Relaxed structures: Ti3O

One point defect at a time was put into Ti3O: O vacancy (site 2 of 2); Ti vacancy; B interstitial. The perfect cell has 48 atoms. Its lattice was held, and the atoms relaxed.

A neutral O vacancy (site 2 of 2) in Ti3O (P-31c), 48-atom cell, relaxed in r2SCAN:
{"group": "R32", "cell": {"a": 8.891, "c": 28.399}, "sites": [["O", "3a", 0, 0, 0], ["O", "6c", 0, 0, 0.1668], ["O", "6c", 0, 0, 0.3331], ["O", "9d", 0, 0.6671, 0], ["O", "9e", 0, 0.3333, 0.5], ["Ti", "18f", 0.1056, 0.886, 0.3775], ["Ti", "18f", 0.1063, 0.2213, 0.2107], ["Ti", "18f", 0.1069, 0.8861, 0.711], ["Ti", "18f", 0.1077, 0.8873, 0.0442], ["Ti", "18f", 0.108, 0.2203, 0.8773], ["Ti", "18f", 0.1083, 0.2227, 0.5443]]}

A neutral O vacancy (site 2 of 2) in Ti3O (P-31c), 48-atom cell, relaxed in PBE:
{"group": "R32", "cell": {"a": 8.929, "c": 28.516}, "sites": [["O", "3b", 0, 0, 0.5], ["O", "6c", 0, 0, 0.167], ["O", "6c", 0, 0, 0.3332], ["O", "9d", 0, 0.3326, 0], ["O", "9e", 0, 0.6673, 0.5], ["Ti", "18f", 0.1061, 0.8862, 0.8773], ["Ti", "18f", 0.1069, 0.2217, 0.7106], ["Ti", "18f", 0.1073, 0.8863, 0.2109], ["Ti", "18f", 0.1082, 0.8875, 0.5442], ["Ti", "18f", 0.1083, 0.2205, 0.3771], ["Ti", "18f", 0.1086, 0.2223, 0.0443]]}

A neutral O vacancy (site 2 of 2) in Ti3O (P-31c), 48-atom cell, relaxed in r2SCAN+rVV10:
{"group": "R32", "cell": {"a": 8.869, "c": 28.334}, "sites": [["O", "3b", 0, 0, 0.5], ["O", "6c", 0, 0, 0.167], ["O", "6c", 0, 0, 0.3332], ["O", "9d", 0, 0.3333, 0], ["O", "9e", 0, 0.6671, 0.5], ["Ti", "18f", 0.1058, 0.8861, 0.8775], ["Ti", "18f", 0.1065, 0.2214, 0.7107], ["Ti", "18f", 0.1071, 0.8862, 0.2109], ["Ti", "18f", 0.1079, 0.8874, 0.5442], ["Ti", "18f", 0.1083, 0.2204, 0.3772], ["Ti", "18f", 0.1084, 0.2226, 0.0443]]}

A neutral Ti vacancy in Ti3O (P-31c), 48-atom cell, relaxed in r2SCAN:
47
Lattice="7.7 4.4456 0 7.7 -4.4456 0 -5.1334 0 -9.4662" pbc="T T T"
Ti 4.3 -1.475 -8.374
Ti 1.708 0.026 -8.381
Ti 6.831 0.042 -8.357
Ti 4.258 1.453 -8.36
Ti 1.751 2.972 -8.356
Ti 1.686 -2.998 -8.348
Ti -0.849 -1.456 -8.329
Ti -3.406 0.033 -8.329
Ti -0.889 1.436 -8.315
O 5.103 -2.917 -7.151
O 0.062 0.001 -7.166
O 5.13 -0.015 -7.104
O 10.305 0 -7.085
O 2.549 1.472 -7.105
O 7.677 1.519 -7.085
Ti 5.945 -1.524 -5.854
Ti 8.573 0.048 -5.861
Ti 0.843 1.42 -5.853
Ti 3.501 -3.014 -5.826
Ti 0.751 -1.429 -5.828
Ti 3.411 -0.015 -5.849
Ti 5.942 1.453 -5.832
Ti 3.407 2.91 -5.831
Ti 6.861 -2.976 -3.61
Ti 4.289 -1.473 -3.618
Ti 9.39 -1.44 -3.637
Ti 1.692 -0.019 -3.627
Ti 6.838 -0.002 -3.627
Ti 11.989 -0.039 -3.635
Ti 4.303 1.471 -3.608
Ti 9.447 1.503 -3.635
Ti 6.818 2.998 -3.592
O 2.577 -1.474 -2.364
O 7.699 -1.475 -2.376
O 0.035 -0.004 -2.355
O 5.137 -0.004 -2.355
O 10.28 0.008 -2.375
O 5.116 2.941 -2.356
Ti 13.697 -0.022 -1.153
Ti 8.526 -2.961 -1.106
Ti 6.013 -1.45 -1.107
Ti 11.143 -1.462 -1.108
Ti 3.444 -0.03 -1.087
Ti 8.583 -0.027 -1.128
Ti 5.953 1.488 -1.099
Ti 11.099 1.485 -1.11
Ti 8.58 2.994 -1.095

A neutral Ti vacancy in Ti3O (P-31c), 48-atom cell, relaxed in PBE:
47
Lattice="7.7328 4.4645 0 7.7328 -4.4645 0 -5.1552 0 -9.5052" pbc="T T T"
Ti 1.694 -3.01 -8.375
Ti -0.857 -1.46 -8.354
Ti 4.316 -1.481 -8.403
Ti -3.419 0.032 -8.356
Ti 1.716 0.027 -8.409
Ti 6.86 0.04 -8.387
Ti -0.889 1.449 -8.351
Ti 4.279 1.462 -8.394
Ti 1.755 2.986 -8.387
O 5.133 -2.938 -7.176
O 0.05 0.005 -7.189
O 5.15 -0.016 -7.134
O 10.346 -0.002 -7.113
O 2.559 1.477 -7.132
O 7.709 1.523 -7.113
Ti 3.511 -3.024 -5.86
Ti 5.968 -1.529 -5.885
Ti 0.758 -1.434 -5.861
Ti 3.423 -0.021 -5.877
Ti 8.607 0.045 -5.891
Ti 0.846 1.428 -5.883
Ti 5.963 1.457 -5.862
Ti 3.421 2.917 -5.861
Ti 6.894 -2.986 -3.616
Ti 4.311 -1.484 -3.628
Ti 9.432 -1.446 -3.649
Ti 1.703 -0.016 -3.639
Ti 6.87 0.001 -3.64
Ti 12.036 -0.037 -3.644
Ti 4.32 1.475 -3.62
Ti 9.483 1.512 -3.648
Ti 6.854 3.004 -3.599
O 2.589 -1.48 -2.375
O 7.733 -1.481 -2.386
O 0.034 -0.003 -2.366
O 5.159 -0.003 -2.365
O 10.326 0.01 -2.387
O 5.139 2.955 -2.369
Ti 13.754 -0.021 -1.158
Ti 8.566 -2.974 -1.115
Ti 6.037 -1.457 -1.113
Ti 11.189 -1.47 -1.118
Ti 3.458 -0.026 -1.095
Ti 8.62 -0.024 -1.138
Ti 5.985 1.495 -1.109
Ti 11.152 1.493 -1.118
Ti 8.615 3.006 -1.105

A neutral Ti vacancy in Ti3O (P-31c), 48-atom cell, relaxed in r2SCAN+rVV10:
47
Lattice="7.6808 4.4345 0 7.6808 -4.4345 0 -5.1205 0 -9.4446" pbc="T T T"
Ti 4.288 -1.472 -8.354
Ti 1.704 0.025 -8.361
Ti 1.683 -2.989 -8.327
Ti -0.85 -1.452 -8.309
Ti -3.396 0.03 -8.308
Ti 6.814 0.04 -8.337
Ti -0.885 1.435 -8.298
Ti 4.248 1.449 -8.341
Ti 1.745 2.965 -8.336
O 5.094 -2.912 -7.133
O 0.059 0.002 -7.149
O 5.117 -0.016 -7.087
O 10.279 -0.001 -7.068
O 2.543 1.468 -7.088
O 7.658 1.515 -7.068
Ti 3.493 -3.006 -5.813
Ti 5.933 -1.52 -5.84
Ti 0.749 -1.425 -5.815
Ti 3.401 -0.018 -5.836
Ti 8.551 0.046 -5.848
Ti 0.839 1.418 -5.839
Ti 5.925 1.452 -5.82
Ti 3.401 2.902 -5.819
Ti 6.842 -2.969 -3.603
Ti 4.28 -1.47 -3.608
Ti 9.367 -1.438 -3.628
Ti 1.689 -0.017 -3.618
Ti 6.822 0 -3.618
Ti 11.961 -0.038 -3.628
Ti 4.29 1.467 -3.6
Ti 9.422 1.5 -3.627
Ti 6.801 2.991 -3.586
O 2.57 -1.47 -2.358
O 7.68 -1.471 -2.37
O 0.034 -0.003 -2.35
O 10.255 0.008 -2.37
O 5.103 2.934 -2.351
O 5.125 -0.003 -2.349
Ti 13.662 -0.02 -1.15
Ti 8.506 -2.954 -1.103
Ti 11.115 -1.459 -1.107
Ti 5.997 -1.448 -1.105
Ti 3.435 -0.028 -1.086
Ti 8.561 -0.025 -1.126
Ti 5.941 1.485 -1.098
Ti 11.074 1.482 -1.109
Ti 8.557 2.985 -1.093

A neutral B interstitial in Ti3O (P-31c), 48-atom cell, relaxed in r2SCAN:
{"group": "R32", "cell": {"a": 8.891, "c": 28.399}, "sites": [["B", "3a", 0, 0, 0], ["O", "3b", 0, 0, 0.5], ["O", "6c", 0, 0, 0.167], ["O", "9d", 0, 0.3361, 0], ["O", "9d", 0, 0.6641, 0], ["O", "9e", 0, 0.6664, 0.5], ["Ti", "18f", 0.1064, 0.8869, 0.5438], ["Ti", "18f", 0.107, 0.5534, 0.7105], ["Ti", "18f", 0.1071, 0.5534, 0.3782], ["Ti", "18f", 0.1075, 0.8871, 0.877], ["Ti", "18f", 0.1076, 0.5536, 0.0443], ["Ti", "18f", 0.1077, 0.8872, 0.2109]]}

A neutral B interstitial in Ti3O (P-31c), 48-atom cell, relaxed in PBE:
{"group": "R32", "cell": {"a": 8.929, "c": 28.516}, "sites": [["B", "3a", 0, 0, 0], ["O", "3b", 0, 0, 0.5], ["O", "6c", 0, 0, 0.1669], ["O", "9d", 0, 0.3359, 0], ["O", "9d", 0, 0.6643, 0], ["O", "9e", 0, 0.6662, 0.5], ["Ti", "18f", 0.1067, 0.8869, 0.5436], ["Ti", "18f", 0.1067, 0.5532, 0.7103], ["Ti", "18f", 0.1079, 0.5538, 0.0442], ["Ti", "18f", 0.108, 0.5539, 0.378], ["Ti", "18f", 0.1081, 0.8872, 0.877], ["Ti", "18f", 0.1083, 0.8876, 0.2108]]}

A neutral B interstitial in Ti3O (P-31c), 48-atom cell, relaxed in r2SCAN+rVV10:
{"group": "R32", "cell": {"a": 8.869, "c": 28.334}, "sites": [["B", "3a", 0, 0, 0], ["O", "3b", 0, 0, 0.5], ["O", "6c", 0, 0, 0.167], ["O", "9d", 0, 0.336, 0], ["O", "9d", 0, 0.6641, 0], ["O", "9e", 0, 0.6663, 0.5], ["Ti", "18f", 0.1067, 0.8871, 0.5437], ["Ti", "18f", 0.1068, 0.5533, 0.7105], ["Ti", "18f", 0.1073, 0.5535, 0.3782], ["Ti", "18f", 0.1077, 0.8871, 0.877], ["Ti", "18f", 0.1078, 0.5537, 0.0443], ["Ti", "18f", 0.108, 0.8872, 0.2109]]}
